Relaxed structures from a DFT study of As on N's site in BN (F-43m); neutral

They can include metastable forms, forms that only their symmetry keeps from distorting, and reference structures, such as a clean host or a free molecule. Many lattices were held, and may come from another functional.

A supercell with the defect (1 As, 32 B and 31 N atoms), relaxed in r2SCAN:
64
Lattice="0 7.2267 0 -7.2267 0 0 0 0 7.2267" pbc="T T T"
B -3.59 3.637 0
B -1.828 5.398 0
As -6.324 0.902 0.904
N -2.711 0.902 0.904
N -4.468 2.759 0.896
N -0.954 2.759 0.913
N -6.324 4.516 0.904
N -2.711 4.516 0.904
N -4.468 6.272 0.913
N -0.954 6.272 0.896
B -3.6 1.812 1.81
B -5.414 3.627 1.81
B -1.828 3.637 1.805
B -3.59 5.398 1.805
B -0.004 5.408 1.81
B -1.819 7.223 1.81
B -0.144 1.953 1.951
B -5.274 7.083 1.951
N -2.715 2.715 2.717
N -4.512 4.512 2.717
N -0.91 4.519 2.717
N -2.707 6.316 2.717
N -4.468 0.894 2.761
N -0.954 0.911 2.761
N -6.333 2.759 2.761
N -6.316 6.272 2.761
B -3.59 0.002 3.635
B -5.414 1.812 3.625
B -1.828 1.807 3.635
B -7.225 3.637 3.635
B -3.612 3.615 3.613
B -5.42 5.398 3.635
B -1.806 5.421 3.613
B -0.004 7.223 3.625
N -6.324 0.902 4.518
N -2.711 0.902 4.518
N -4.512 2.715 4.514
N -0.91 2.715 4.521
N -6.324 4.516 4.518
N -2.711 4.516 4.518
N -4.512 6.316 4.521
N -0.91 6.316 4.514
B -1.828 0.002 5.396
B -3.59 1.807 5.396
B -0.004 1.812 5.406
B -5.42 3.637 5.396
B -1.806 3.615 5.419
B -7.225 5.398 5.396
B -3.612 5.421 5.419
B -5.414 7.223 5.406
N -4.468 0.911 6.274
N -0.954 0.894 6.274
N -2.707 2.715 6.318
N -6.316 2.759 6.274
N -4.512 4.519 6.318
N -0.91 4.512 6.318
N -6.333 6.272 6.274
N -2.715 6.316 6.318
B -5.274 1.953 7.081
B -0.144 7.083 7.081
B -1.819 1.812 7.221
B -0.004 3.627 7.221
B -5.414 5.408 7.221
B -3.6 7.223 7.221

A supercell with the defect (1 As, 108 B and 107 N atoms), relaxed in r2SCAN:
216
Lattice="0 10.84 0 -10.84 0 0 0 0 10.84" pbc="T T T"
As -9.937 0.903 0.903
N -6.318 0.903 0.903
N -2.716 0.903 0.903
N -4.517 2.713 0.903
N -8.073 2.767 0.894
N -0.961 2.767 0.913
N -9.937 4.522 0.903
N -6.304 4.536 0.903
N -2.729 4.536 0.904
N -8.127 6.323 0.903
N -4.517 6.323 0.903
N -0.907 6.323 0.903
N -9.937 8.124 0.903
N -6.304 8.111 0.904
N -2.729 8.111 0.903
N -8.073 9.879 0.913
N -4.517 9.933 0.903
N -0.961 9.879 0.894
B -7.207 1.811 1.811
B -3.618 1.811 1.81
B -9.029 3.633 1.811
B -5.414 3.62 1.809
B -1.841 3.648 1.808
B -7.22 5.426 1.809
B -3.621 5.428 1.808
B -0.004 5.424 1.81
B -9.029 7.222 1.81
B -5.412 7.219 1.808
B -1.814 7.221 1.809
B -7.192 8.999 1.808
B -3.619 9.026 1.809
B -0.004 9.014 1.811
B -5.416 10.836 1.81
B -1.826 10.836 1.811
B -0.149 1.956 1.956
B -8.884 10.691 1.956
N -4.517 0.903 2.713
N -6.315 2.715 2.715
N -2.725 2.719 2.719
N -8.125 4.525 2.715
N -4.518 4.521 2.714
N -0.912 4.532 2.719
N -9.937 6.323 2.713
N -6.319 6.322 2.714
N -2.715 6.324 2.714
N -8.121 8.115 2.719
N -4.516 8.125 2.714
N -0.908 8.122 2.715
N -6.308 9.928 2.719
N -2.718 9.932 2.715
N -8.073 0.894 2.767
N -0.961 0.912 2.767
N -9.946 2.767 2.767
N -9.928 9.879 2.767
B -9.029 1.811 3.633
B -5.414 1.809 3.62
B -1.841 1.808 3.648
B -7.223 3.617 3.617
B -3.619 3.619 3.619
B -0.001 3.648 3.648
B -9.031 5.426 3.62
B -5.419 5.421 3.616
B -1.812 5.426 3.619
B -7.221 7.221 3.619
B -3.614 7.226 3.616
B -0.002 7.221 3.62
B -9.032 8.999 3.648
B -5.414 9.028 3.619
B -1.81 9.03 3.617
B -7.192 10.839 3.648
B -3.619 10.838 3.62
B -0.004 10.836 3.633
N -9.937 0.903 4.522
N -6.304 0.903 4.536
N -2.729 0.904 4.536
N -8.125 2.715 4.525
N -4.518 2.714 4.521
N -0.912 2.719 4.532
N -9.937 4.536 4.536
N -6.322 4.518 4.519
N -2.714 4.52 4.521
N -8.126 6.322 4.521
N -4.517 6.323 4.519
N -0.907 6.324 4.521
N -9.936 8.111 4.536
N -6.32 8.126 4.521
N -2.712 8.128 4.519
N -8.121 9.928 4.532
N -4.516 9.933 4.521
N -0.908 9.932 4.525
B -5.412 -0.001 5.428
B -7.22 1.809 5.426
B -3.621 1.808 5.428
B -0.004 1.811 5.424
B -9.031 3.62 5.426
B -5.419 3.616 5.421
B -1.812 3.619 5.426
B -7.224 5.421 5.421
B -3.615 5.422 5.421
B -0.001 5.428 5.428
B -9.032 7.219 5.428
B -5.418 7.225 5.421
B -1.809 7.226 5.421
B -7.221 9.028 5.426
B -3.614 9.031 5.421
B -0.002 9.026 5.426
B -9.029 10.836 5.424
B -1.814 10.838 5.426
N -8.127 0.903 6.323
N -4.517 0.903 6.323
N -0.907 0.903 6.323
N -9.937 2.713 6.323
N -6.319 2.714 6.322
N -2.715 2.714 6.325
N -8.126 4.521 6.322
N -4.517 4.519 6.323
N -0.907 4.521 6.325
N -9.937 6.323 6.323
N -6.321 6.323 6.323
N -2.712 6.323 6.323
N -8.126 8.125 6.325
N -4.517 8.128 6.323
N -0.907 8.125 6.322
N -9.937 9.933 6.323
N -6.319 9.933 6.325
N -2.715 9.933 6.322
B -3.621 -0.001 7.219
B -9.029 1.811 7.222
B -5.412 1.808 7.219
B -1.814 1.809 7.221
B -7.221 3.619 7.221
B -3.614 3.616 7.226
B -0.002 3.62 7.221
B -9.032 5.428 7.219
B -5.418 5.422 7.225
B -1.809 5.421 7.226
B -7.224 7.226 7.226
B -3.615 7.225 7.225
B -0.001 7.219 7.219
B -9.031 9.026 7.221
B -5.419 9.031 7.226
B -1.812 9.028 7.221
B -7.22 10.838 7.221
B -0.004 10.836 7.222
N -9.937 0.903 8.124
N -6.304 0.904 8.111
N -2.729 0.903 8.111
N -8.121 2.719 8.115
N -4.516 2.714 8.125
N -0.908 2.715 8.122
N -9.936 4.536 8.111
N -6.32 4.52 8.126
N -2.712 4.518 8.128
N -8.126 6.324 8.125
N -4.517 6.323 8.128
N -0.907 6.322 8.125
N -9.937 8.111 8.111
N -6.322 8.128 8.128
N -2.714 8.126 8.126
N -8.125 9.932 8.122
N -4.518 9.933 8.125
N -0.912 9.928 8.115
B -7.192 1.808 8.999
B -3.619 1.809 9.026
B -0.005 1.811 9.013
B -9.032 3.648 8.999
B -5.414 3.619 9.028
B -1.81 3.617 9.03
B -7.221 5.426 9.028
B -3.614 5.421 9.03
B -0.002 5.426 9.026
B -9.031 7.221 9.026
B -5.419 7.226 9.03
B -1.812 7.221 9.028
B -7.223 9.03 9.03
B -3.619 9.028 9.028
B -0.001 8.999 8.999
B -9.029 10.835 9.013
B -5.414 10.838 9.026
B -1.841 10.839 8.999
N -8.073 0.912 9.88
N -4.517 0.903 9.933
N -0.961 0.894 9.879
N -6.308 2.719 9.928
N -2.718 2.715 9.932
N -9.928 2.767 9.88
N -8.121 4.532 9.928
N -4.516 4.521 9.933
N -0.908 4.525 9.932
N -9.937 6.323 9.933
N -6.319 6.324 9.933
N -2.715 6.322 9.933
N -8.125 8.122 9.932
N -4.518 8.125 9.933
N -0.912 8.115 9.928
N -9.946 9.879 9.879
N -6.315 9.932 9.932
N -2.725 9.928 9.928
B -8.884 1.956 10.691
B -0.149 10.691 10.691
B -5.416 1.811 10.836
B -1.826 1.811 10.835
B -7.192 3.648 10.839
B -3.619 3.62 10.838
B -0.005 3.633 10.835
B -9.029 5.424 10.836
B -5.412 5.428 10.839
B -1.814 5.426 10.838
B -7.22 7.221 10.838
B -3.621 7.219 10.839
B -0.004 7.222 10.836
B -9.029 9.014 10.835
B -5.414 9.026 10.838
B -1.841 8.999 10.838
B -7.207 10.835 10.835
B -3.618 10.836 10.836

A supercell with the defect (1 As, 32 B and 31 N atoms), relaxed in HSE06 with r2SCAN's correction to the forces for the k-mesh:
64
Lattice="0 7.1949 0 -7.1949 0 0 0 0 7.1949" pbc="T T T"
B -3.573 3.621 -0.001
B -1.821 5.374 -0.001
As -6.296 0.898 0.9
N -2.699 0.898 0.9
N -4.448 2.747 0.892
N -0.95 2.747 0.908
N -6.296 4.496 0.9
N -2.699 4.496 0.9
N -4.448 6.245 0.908
N -0.95 6.245 0.892
B -3.585 1.804 1.802
B -5.391 3.61 1.802
B -1.821 3.621 1.797
B -3.574 5.374 1.797
B -0.003 5.385 1.802
B -1.81 7.191 1.802
B -0.146 1.947 1.945
B -5.248 7.049 1.945
N -4.448 0.89 2.749
N -0.95 0.906 2.749
N -6.305 2.747 2.749
N -2.702 2.703 2.705
N -4.492 4.492 2.705
N -0.906 4.499 2.705
N -6.288 6.245 2.749
N -2.696 6.289 2.705
B -3.574 0.001 3.619
B -5.391 1.804 3.608
B -1.821 1.799 3.619
B -7.193 3.621 3.619
B -3.596 3.599 3.597
B -5.396 5.374 3.619
B -1.798 5.397 3.597
B -0.003 7.191 3.608
N -6.296 0.898 4.498
N -2.699 0.898 4.498
N -4.492 2.703 4.494
N -0.906 2.703 4.501
N -6.296 4.496 4.498
N -2.699 4.496 4.498
N -4.492 6.289 4.501
N -0.906 6.289 4.494
B -1.821 0.001 5.372
B -3.573 1.799 5.372
B -0.003 1.804 5.383
B -5.396 3.621 5.372
B -1.798 3.599 5.395
B -7.193 5.374 5.372
B -3.596 5.397 5.395
B -5.391 7.191 5.383
N -4.448 0.906 6.247
N -0.95 0.89 6.247
N -6.288 2.747 6.247
N -6.305 6.245 6.247
N -2.696 2.703 6.291
N -4.492 4.499 6.291
N -0.906 4.492 6.291
N -2.702 6.289 6.291
B -5.248 1.947 7.047
B -0.146 7.049 7.047
B -1.81 1.804 7.19
B -0.003 3.61 7.19
B -5.391 5.385 7.19
B -3.585 7.191 7.19

A supercell with the defect (1 As, 32 B and 31 N atoms), relaxed in PBEsol with r2SCAN's correction to the forces for the k-mesh:
64
Lattice="0 7.2134 0 -7.2134 0 0 0 0 7.2134" pbc="T T T"
As -6.313 0.901 0.903
N -2.706 0.901 0.903
N -4.459 2.754 0.895
N -0.953 2.754 0.91
N -6.313 4.507 0.903
N -2.706 4.507 0.903
N -4.459 6.26 0.91
N -0.953 6.261 0.895
B -3.594 1.809 1.807
B -5.405 3.619 1.807
B -1.826 3.631 1.802
B -3.582 5.388 1.802
B -0.003 5.4 1.807
B -1.814 7.21 1.807
B -0.148 1.953 1.952
B -5.26 7.065 1.952
N -2.71 2.71 2.712
N -4.504 4.504 2.712
N -0.908 4.511 2.712
N -2.703 6.305 2.712
N -4.459 0.893 2.756
N -0.953 0.908 2.756
N -6.32 2.754 2.756
N -6.305 6.261 2.756
B -3.582 0.001 3.629
B -5.405 1.809 3.617
B -1.825 1.804 3.629
B -7.212 3.631 3.629
B -3.605 3.608 3.606
B -5.409 5.388 3.629
B -1.803 5.411 3.606
B -0.003 7.21 3.617
N -6.313 0.901 4.509
N -2.706 0.901 4.509
N -4.504 2.71 4.506
N -0.908 2.71 4.513
N -6.313 4.507 4.509
N -2.706 4.507 4.509
N -4.504 6.305 4.513
N -0.908 6.305 4.506
B -1.826 0.001 5.386
B -3.582 1.804 5.386
B -0.003 1.809 5.398
B -5.409 3.631 5.386
B -1.803 3.608 5.408
B -7.212 5.388 5.386
B -3.605 5.411 5.408
B -5.405 7.21 5.398
N -4.459 0.908 6.263
N -0.953 0.893 6.263
N -2.703 2.71 6.307
N -6.305 2.754 6.263
N -4.504 4.511 6.307
N -0.908 4.504 6.307
N -6.32 6.261 6.263
N -2.71 6.305 6.307
B -5.259 1.954 7.063
B -0.148 7.065 7.063
B -1.814 1.809 7.208
B -3.582 3.631 7.212
B -0.003 3.619 7.208
B -5.405 5.4 7.208
B -1.825 5.388 7.212
B -3.594 7.21 7.208
